Hexagonal Ti2CrN from first principles

The starting structure is that of Ti2AlN (P6_3/mmc), with Al replaced by Cr.

Structure relaxed by r2SCAN in our DFT code. Also run on that structure: the hybrid HSE06 (our DFT code). Relaxed separately: PBEsol (our DFT code) and the machine-learned potential PET-OMat-S.

Computing times, on virtual CPUs of a shared AMD EPYC server
Method | k-points | One run
r2SCAN (our DFT code) | 14×14×3 | 70 s on 1 CPU
r2SCAN (VASP) | 14×14×3 | not given
PBEsol (our DFT code) | 14×14×3 | 36 s on 1 CPU
r2SCAN (our DFT code, second run) | 14×14×3 | 40 s on 1 CPU
HSE06 (our DFT code) | 11×11×3 | 37 s on 8 CPUs
RPA@PBEsol (VASP) | n/a | not given
PET-OMat-S | n/a | under 1 s on 1 CPU
PBEsol+DMFT (w2dynamics) | 16×16×4 | not given
One run is the wall time to compute the 8-atom cell from scratch, at fixed geometry with those k-points, plus any analysis of its bands, orbitals and charges, which differs between methods. The RPA's time for a cell covers about twenty starts of its program, on the primitive cell and several k-meshes, which count as one run. DMFT's k-points and times are for primitive cells, which can have fewer atoms, and one run covers its bands and all the iterations of its loop.

A machine-learned potential finds that this structure, once disturbed, distorts and gains at least 25 meV per atom. r2SCAN tends to overstate a metal's moments. HSE06 tends to make a metal's bands too wide and its moments too large, so a GGA is often nearer to measurement. The density of states is a broadened average over interpolated bands, and can be 20% or more from the value at the Fermi level itself. Bulk Ti2CrN was computed with parallel spins. At its relaxed geometry under PBEsol, the lower of two antiparallel starts ends within 15 meV per magnetic atom, so the true order is left open. That test may not hold for r2SCAN, which finds much larger moments.

The crystal is hexagonal (P63/mmc). Its primitive cell in extended XYZ format, in Å:
8
Lattice="2.944 0 0 -1.472 2.5496 0 0 0 13.6542" pbc="T T T"
N 0 0 0
N 0 0 6.827
Ti 0 1.7 1.209
Ti 1.472 0.85 8.036
Ti 1.472 0.85 12.445
Ti 0 1.7 5.618
Cr 0 1.7 10.241
Cr 1.472 0.85 3.414

Property | Method and value
Formation energy (eV/atom) | r2SCAN gives −0.879, PBEsol gives −0.823, PET-OMat-S gives −0.779
Spin moment per atom (μB) | r2SCAN gives 0.58, HSE06 gives 0.63, PBEsol gives 0.40
Volume per atom (Å³) | r2SCAN gives 12.81, PBEsol gives 11.99, PET-OMat-S gives 12.51
Density of states at E_F (states/eV per atom) | r2SCAN gives 0.63, HSE06 gives 0.44, PBEsol gives 0.80

It has no band gap in r2SCAN, and the states at the Fermi level are mainly Ti d and Cr d. It has none in HSE06 either. Dynamical mean-field theory (PBEsol+DMFT in w2dynamics; U = 5.7 eV and J = 0.7 eV on Cr d; U = 4.6 eV and J = 0.57 eV on Ti d; a static U of 6 eV on N p) describes the paramagnet at 600 K. Such results depend on U and J, and some true Mott insulators stay metals. The paramagnet is a bad metal, in which d electrons of Cr scatter too strongly to form quasiparticles, so it has no mass enhancement. It has unscreened d moments of up to 3.5 μB.

At 0 K, PET-OMat-S finds it unstable against strain. The RPA's numerical error is about 5 meV per atom in a crystal with a clear gap and 15 in one without (40 in a magnetic metal), or at times three times that, so it doesn't resolve smaller differences. Its formation energies count from magnetic elements whose own energies can be 0.1 to 0.2 eV per atom off. In RPA@PBEsol (VASP), at the r2SCAN geometry and so with some strain energy, this crystal's formation energy from the elements is −0.776 eV/atom.